Relaxed structures: Ba3Ti2SnO9

A uniaxial stress strained Ba3Ti2SnO9 along [010]. Positive strain is tensile. The atoms and the rest of the lattice relaxed, so that the only stress is the imposed one.

Ba3Ti2SnO9 (Pmm2), unstable to distortion according to a learned potential, relaxed in PBEsol (VASP):
{"group": "Pmm2", "cell": {"a": 4.021, "b": 12.009, "c": 4.086}, "sites": [["Ba", "1b", 0, 0.5, 0.0093], ["Ba", "2g", 0, 0.173, 0.0022], ["O", "1a", 0, 0, 0.4957], ["O", "1c", 0.5, 0, 0.9948], ["O", "1d", 0.5, 0.5, 0.4856], ["O", "2g", 0, 0.3367, 0.4895], ["O", "2h", 0.5, 0.1746, 0.4884], ["O", "2h", 0.5, 0.3368, 0.9748], ["Sn", "1c", 0.5, 0, 0.4956], ["Ti", "2h", 0.5, 0.3366, 0.5244]]}

Ba3Ti2SnO9 (Pmm2), +1.5% uniaxial strain along [010], relaxed in PBEsol (VASP):
{"group": "Pmm2", "cell": {"a": 4.007, "b": 12.189, "c": 4.064}, "sites": [["Ba", "1b", 0, 0.5, 0.0078], ["Ba", "2g", 0, 0.1733, 0.0018], ["O", "1a", 0, 0, 0.4956], ["O", "1c", 0.5, 0, 0.9954], ["O", "1d", 0.5, 0.5, 0.4881], ["O", "2g", 0, 0.3367, 0.4879], ["O", "2h", 0.5, 0.1748, 0.4903], ["O", "2h", 0.5, 0.3368, 0.976], ["Sn", "1c", 0.5, 0, 0.496], ["Ti", "2h", 0.5, 0.3367, 0.5223]]}

Ba3Ti2SnO9 (Pmm2), +3% uniaxial strain along [010], relaxed in PBEsol (VASP):
{"group": "Pmm2", "cell": {"a": 3.993, "b": 12.369, "c": 4.045}, "sites": [["Ba", "1b", 0, 0.5, 0.0068], ["Ba", "2g", 0, 0.1737, 0.0016], ["O", "1a", 0, 0, 0.4956], ["O", "1c", 0.5, 0, 0.9959], ["O", "1d", 0.5, 0.5, 0.4899], ["O", "2g", 0, 0.3368, 0.4866], ["O", "2h", 0.5, 0.1751, 0.4917], ["O", "2h", 0.5, 0.3369, 0.9769], ["Sn", "1c", 0.5, 0, 0.4964], ["Ti", "2h", 0.5, 0.3367, 0.5207]]}

Ba3Ti2SnO9 (Pmm2), +4.5% uniaxial strain along [010], relaxed in PBEsol (VASP):
{"group": "Pmm2", "cell": {"a": 3.981, "b": 12.549, "c": 4.028}, "sites": [["Ba", "1b", 0, 0.5, 0.0061], ["Ba", "2g", 0, 0.1741, 0.0015], ["O", "1a", 0, 0, 0.4957], ["O", "1c", 0.5, 0, 0.9963], ["O", "1d", 0.5, 0.5, 0.4913], ["O", "2g", 0, 0.3369, 0.4854], ["O", "2h", 0.5, 0.1755, 0.4927], ["O", "2h", 0.5, 0.3369, 0.9777], ["Sn", "1c", 0.5, 0, 0.4967], ["Ti", "2h", 0.5, 0.3368, 0.5194]]}

Ba3Ti2SnO9 (Pmm2), +4.5% uniaxial strain along [010], other dimensions held, relaxed in PBEsol (VASP):
{"group": "Pmm2", "cell": {"a": 4.021, "b": 12.549, "c": 4.086}, "sites": [["Ba", "1b", 0, 0.5, 0.0099], ["Ba", "2g", 0, 0.1739, 0.0035], ["O", "1a", 0, 0, 0.4956], ["O", "1c", 0.5, 0, 0.9964], ["O", "1d", 0.5, 0.5, 0.4893], ["O", "2g", 0, 0.3369, 0.4847], ["O", "2h", 0.5, 0.1755, 0.4915], ["O", "2h", 0.5, 0.3371, 0.9716], ["Sn", "1c", 0.5, 0, 0.497], ["Ti", "2h", 0.5, 0.3369, 0.5245]]}
